Computed properties of NbMo2S3Se3 (P3m1)

The starting structure is that of MoS2 (R3m), with 1/2 of the S replaced by Se and 1/3 of the Mo replaced by Nb in one ordered arrangement.

Method
Structure relaxed by r2SCAN+D3(BJ) in the program VASP. Relaxed separately: PBE+D3(BJ) (GPAW).

Computing times, on virtual CPUs of a shared server
Method | k-points | One run
r2SCAN+D3(BJ) (VASP) | 11×11×2 | not given
r2SCAN+D3(BJ) (GPAW) | 11×11×2 | 3.2 min on 8 CPUs
PBE+D3(BJ) (GPAW) | 11×11×2 | 2.7 min on 4 CPUs
TPSS (VASP) | 11×11×2 | not given
One run is the wall time to compute the 9-atom cell from scratch, at fixed geometry with those k-points, plus any analysis of its bands, orbitals and charges, which differs between methods.

The density of states is a broadened average over interpolated bands, and can be 20% or more from the value at the Fermi level itself. The formation energy's elemental references include the S8 molecule. The k-mesh alone can make changes of about 3% in the density of states, so its trend here is hardly resolved.

Structure
data_NbMo2S3Se3
_symmetry_space_group_name_H-M 'P3m1'
_symmetry_Int_Tables_number 156
_cell_length_a 3.292
_cell_length_b 3.292
_cell_length_c 18.615
_cell_angle_alpha 90
_cell_angle_beta 90
_cell_angle_gamma 120
loop_
_atom_site_label
_atom_site_fract_x
_atom_site_fract_y
_atom_site_fract_z
S1 0 0 0.4229
S2 0.6667 0.3333 0.9089
S3 0.3333 0.6667 0.7537
Se1 0 0 0.2469
Se2 0.6667 0.3333 0.0791
Se3 0.3333 0.6667 0.5837
Nb1 0.3333 0.6667 0.3402
Mo1 0 0 0.989
Mo2 0.6667 0.3333 0.6736

Properties
Formation energy (eV/atom): r2SCAN+D3(BJ) gives −0.962, PBE+D3(BJ) gives −0.899
Volume per atom (Å³): r2SCAN+D3(BJ) gives 19.41, PBE+D3(BJ) gives 18.63
Density of states at E_F (states/eV per atom): r2SCAN+D3(BJ) gives 0.28, PBE+D3(BJ) gives 0.28

It has no band gap in r2SCAN+D3(BJ), and the states at the Fermi level are mainly Nb d. The tight-binding model GFN1-xTB disagrees on the density of states at E_F, giving 0.56 states/eV per atom.